Relaxed structures: TiAl3

A uniaxial stress strained TiAl3 along [001]. Positive strain is tensile. The atoms and the rest of the lattice relaxed, so that the only stress is the imposed one.

TiAl3 (I4/mmm), -0.8% uniaxial strain along [001], relaxed in PBEsol (our DFT code):
{"group": "I4/mmm", "cell": {"a": 3.82, "c": 8.487}, "sites": [["Al", "2b", 0, 0, 0.5], ["Al", "4d", 0, 0.5, 0.25], ["Ti", "2a", 0, 0, 0]]}

TiAl3 (I4/mmm), -0.8% uniaxial strain along [001], relaxed in PBE (VASP):
{"group": "I4/mmm", "cell": {"a": 3.849, "c": 8.554}, "sites": [["Al", "2b", 0, 0, 0.5], ["Al", "4d", 0, 0.5, 0.25], ["Ti", "2a", 0, 0, 0]]}

TiAl3 (I4/mmm), -0.8% uniaxial strain along [001], relaxed in r2SCAN (our DFT code):
{"group": "I4/mmm", "cell": {"a": 3.829, "c": 8.497}, "sites": [["Al", "2b", 0, 0, 0.5], ["Al", "4d", 0, 0.5, 0.25], ["Ti", "2a", 0, 0, 0]]}

TiAl3 (I4/mmm), -0.8% uniaxial strain along [001], relaxed in LDA (CP2K):
{"group": "I4/mmm", "cell": {"a": 3.772, "c": 8.39}, "sites": [["Al", "2b", 0, 0, 0.5], ["Al", "4d", 0, 0.5, 0.25], ["Ti", "2a", 0, 0, 0]]}

TiAl3 (I4/mmm), +0.8% uniaxial strain along [001], relaxed in PBEsol (our DFT code):
{"group": "I4/mmm", "cell": {"a": 3.81, "c": 8.624}, "sites": [["Al", "2b", 0, 0, 0.5], ["Al", "4d", 0, 0.5, 0.25], ["Ti", "2a", 0, 0, 0]]}

TiAl3 (I4/mmm), +0.8% uniaxial strain along [001], relaxed in PBE (VASP):
{"group": "I4/mmm", "cell": {"a": 3.839, "c": 8.692}, "sites": [["Al", "2b", 0, 0, 0.5], ["Al", "4d", 0, 0.5, 0.25], ["Ti", "2a", 0, 0, 0]]}

TiAl3 (I4/mmm), +0.8% uniaxial strain along [001], relaxed in r2SCAN (our DFT code):
{"group": "I4/mmm", "cell": {"a": 3.82, "c": 8.634}, "sites": [["Al", "2b", 0, 0, 0.5], ["Al", "4d", 0, 0.5, 0.25], ["Ti", "2a", 0, 0, 0]]}

TiAl3 (I4/mmm), +0.8% uniaxial strain along [001], relaxed in LDA (CP2K):
{"group": "I4/mmm", "cell": {"a": 3.763, "c": 8.526}, "sites": [["Al", "2b", 0, 0, 0.5], ["Al", "4d", 0, 0.5, 0.25], ["Ti", "2a", 0, 0, 0]]}

TiAl3 (I4/mmm), +1.6% uniaxial strain along [001], relaxed in PBEsol (our DFT code):
{"group": "I4/mmm", "cell": {"a": 3.806, "c": 8.693}, "sites": [["Al", "2b", 0, 0, 0.5], ["Al", "4d", 0, 0.5, 0.25], ["Ti", "2a", 0, 0, 0]]}

TiAl3 (I4/mmm), +1.6% uniaxial strain along [001], relaxed in PBE (VASP):
{"group": "I4/mmm", "cell": {"a": 3.835, "c": 8.761}, "sites": [["Al", "2b", 0, 0, 0.5], ["Al", "4d", 0, 0.5, 0.25], ["Ti", "2a", 0, 0, 0]]}

TiAl3 (I4/mmm), +1.6% uniaxial strain along [001], relaxed in r2SCAN (our DFT code):
{"group": "I4/mmm", "cell": {"a": 3.815, "c": 8.703}, "sites": [["Al", "2b", 0, 0, 0.5], ["Al", "4d", 0, 0.5, 0.25], ["Ti", "2a", 0, 0, 0]]}

TiAl3 (I4/mmm), +1.6% uniaxial strain along [001], relaxed in LDA (CP2K):
{"group": "I4/mmm", "cell": {"a": 3.759, "c": 8.593}, "sites": [["Al", "2b", 0, 0, 0.5], ["Al", "4d", 0, 0.5, 0.25], ["Ti", "2a", 0, 0, 0]]}

TiAl3 (I4/mmm), +1.6% uniaxial strain along [001], other dimensions held, relaxed in PBEsol (our DFT code):
{"group": "I4/mmm", "cell": {"a": 3.815, "c": 8.693}, "sites": [["Al", "2b", 0, 0, 0.5], ["Al", "4d", 0, 0.5, 0.25], ["Ti", "2a", 0, 0, 0]]}

TiAl3 (I4/mmm), +1.6% uniaxial strain along [001], other dimensions held, relaxed in PBE (VASP):
{"group": "I4/mmm", "cell": {"a": 3.844, "c": 8.761}, "sites": [["Al", "2b", 0, 0, 0.5], ["Al", "4d", 0, 0.5, 0.25], ["Ti", "2a", 0, 0, 0]]}

TiAl3 (I4/mmm), +1.6% uniaxial strain along [001], other dimensions held, relaxed in r2SCAN (our DFT code):
{"group": "I4/mmm", "cell": {"a": 3.824, "c": 8.703}, "sites": [["Al", "2b", 0, 0, 0.5], ["Al", "4d", 0, 0.5, 0.25], ["Ti", "2a", 0, 0, 0]]}

TiAl3 (I4/mmm), +1.6% uniaxial strain along [001], other dimensions held, relaxed in LDA (CP2K):
{"group": "I4/mmm", "cell": {"a": 3.767, "c": 8.593}, "sites": [["Al", "2b", 0, 0, 0.5], ["Al", "4d", 0, 0.5, 0.25], ["Ti", "2a", 0, 0, 0]]}
